Relaxed structures: TiMo6

Films of TiMo6 were cut with (001), (010) or (100) faces. Each has the bulk's composition, and bare surfaces. Indices refer to the conventional cell of the ordered crystal (Fmmm). On the cubic axes of the simpler crystal in which Ti and Mo aren't told apart, (001) is of the type {110}, (010) is of the type {110} and (100) is of the type {100}. The in-plane lattice was held at the bulk's, and all atoms relaxed.

The (001) surface of TiMo6 (Fmmm), 15.4 Å film, relaxed in r2SCAN:
7
Lattice="2.7395 0.0018 0 -0.9308 2.5766 0 0 0 26.2105" pbc="T T F"
Mo 0 0 6.548
Mo 0.904 1.289 8.661
Mo 0 0 10.874
Ti 0.904 1.289 13.105
Mo 0 0 15.337
Mo 0.904 1.289 17.55
Mo 0 0 19.663

The (001) surface of TiMo6 (Fmmm), 15.4 Å film, relaxed in PBEsol:
7
Lattice="2.7213 0 0 -0.9263 2.5588 0 0 0 26.2105" pbc="T T F"
Mo 0 0 6.594
Mo 0.897 1.279 8.7
Mo 0 0 10.897
Ti 0.897 1.279 13.105
Mo 0 0 15.314
Mo 0.897 1.279 17.511
Mo 0 0 19.617

The (010) surface of TiMo6 (Fmmm), 11.1 Å film, relaxed in r2SCAN:
35
Lattice="15.6213 0 0 -0.3175 3.1335 0 0 0 21.9112" pbc="T T F"
Ti -0.159 1.567 6.383
Mo 2.234 0.226 6.539
Mo 13.07 2.907 6.539
Mo 6.621 0.671 6.609
Mo 11.097 1.124 6.582
Mo 4.207 2.009 6.582
Mo 8.683 2.463 6.609
Ti 0 0 8.652
Mo 4.381 0.444 8.709
Mo 8.849 0.897 8.707
Mo 13.268 1.344 8.709
Mo 2.036 1.789 8.709
Mo 6.455 2.237 8.707
Mo 10.923 2.69 8.709
Mo 2.223 0.225 10.956
Mo 6.62 0.671 10.956
Mo 11.054 1.12 10.956
Ti -0.159 1.567 10.956
Mo 4.25 2.013 10.956
Mo 8.684 2.463 10.956
Mo 13.081 2.908 10.956
Mo 4.381 0.444 13.202
Mo 8.849 0.897 13.205
Mo 13.268 1.344 13.202
Mo 2.036 1.789 13.202
Mo 6.455 2.237 13.205
Mo 10.923 2.69 13.202
Ti 0 0 13.26
Mo 6.621 0.671 15.302
Mo 11.097 1.124 15.329
Mo 4.207 2.009 15.329
Mo 8.683 2.463 15.302
Mo 2.234 0.226 15.372
Mo 13.07 2.907 15.372
Ti -0.159 1.567 15.528

The (010) surface of TiMo6 (Fmmm), 11.1 Å film, relaxed in PBEsol:
35
Lattice="15.5026 0 0 -0.3151 3.1097 0 0 0 21.9112" pbc="T T F"
Ti -0.158 1.555 6.424
Mo 2.213 0.224 6.566
Mo 6.574 0.666 6.632
Mo 11.007 1.115 6.609
Mo 4.18 1.994 6.609
Mo 8.613 2.444 6.632
Mo 12.974 2.885 6.566
Ti 0 0 8.671
Mo 4.348 0.441 8.723
Mo 8.781 0.89 8.726
Mo 13.171 1.335 8.723
Mo 2.016 1.775 8.723
Mo 6.407 2.22 8.726
Mo 10.839 2.669 8.723
Mo 2.201 0.223 10.956
Mo 6.57 0.666 10.956
Mo 10.974 1.112 10.956
Ti -0.158 1.555 10.956
Mo 4.213 1.998 10.956
Mo 8.618 2.444 10.956
Mo 12.987 2.887 10.956
Ti 0 0 13.24
Mo 4.348 0.441 13.188
Mo 8.781 0.89 13.185
Mo 13.171 1.335 13.188
Mo 2.016 1.775 13.188
Mo 6.407 2.22 13.185
Mo 10.839 2.669 13.188
Mo 2.213 0.224 15.345
Mo 6.574 0.666 15.28
Mo 11.007 1.115 15.302
Mo 4.18 1.994 15.302
Mo 8.613 2.444 15.28
Mo 12.974 2.885 15.345
Ti -0.158 1.555 15.487
